Computed properties of BaCa4Zn (P4/mmm)

The starting structure is a calculated one from the Alexandria database (agm005834176).

Method
We optimised the atoms and lattice with plane-wave r2SCAN in our DFT code, keeping the symmetry. We then ran the hybrid HSE06 (our DFT code) on the result. For comparison we relaxed it with PBEsol (our DFT code) and the machine-learned potential PET-OMAD-S.

Computing times, on virtual CPUs of a shared AMD EPYC server
Method | k-points | One run
r2SCAN (our DFT code) | 10×10×3 | 57 s on 1 CPU
r2SCAN (VASP) | 10×10×3 | not given
PBEsol (our DFT code) | 10×10×3 | 36 s on 1 CPU
r2SCAN+SOC (our DFT code) | 10×10×3 | 2.2 min on 2 CPUs
OFR2 (VASP) | 10×10×3 | not given
MGGAC (VASP) | 10×10×3 | not given
HSE06 (our DFT code) | 10×10×3 | 2 min on 8 CPUs
PET-OMAD-S | n/a | under 1 s on 1 CPU
One run is the wall time to compute the 6-atom cell from scratch, at fixed geometry with those k-points, plus any analysis of its bands, orbitals and charges, which differs between methods.

HSE06 tends to make a metal's bands too wide and its moments too large, so a GGA is often nearer to measurement. The density of states is a broadened average over interpolated bands, and can be 20% or more from the value at the Fermi level itself.

Properties
Property | Method and value
Formation energy (eV/atom) | r2SCAN gives −0.042, PBEsol gives −0.039, PET-OMAD-S gives −0.054
Volume per atom (Å³) | r2SCAN gives 39.57, PBEsol gives 36.99, PET-OMAD-S gives 36.99
Bulk modulus (GPa) | PBEsol gives 19, PET-OMAD-S gives 18
Density of states at E_F (states/eV per atom) | r2SCAN gives 1.23, HSE06 gives 1.03, PBEsol gives 1.27
Shear modulus (GPa) | PBEsol gives 11, PET-OMAD-S gives 11
Debye temperature from elasticity (K) | PBEsol gives 198, PET-OMAD-S gives 201
Highest phonon at Γ (cm⁻¹) | PBEsol gives 182, PET-OMAD-S gives 168

It has no band gap in r2SCAN. It has none in HSE06 either.

Stability
At 0 K, PBEsol finds no imaginary vibration at the zone centre.

Structure
Tetragonal, P4/mmm (No. 123), with a = 3.838 Å, c = 16.118 Å
Ca 2g (0, 0, 0.3922), 2h (1/2, 1/2, 0.2089)
Zn 1d (1/2, 1/2, 1/2)
Ba 1a (0, 0, 0)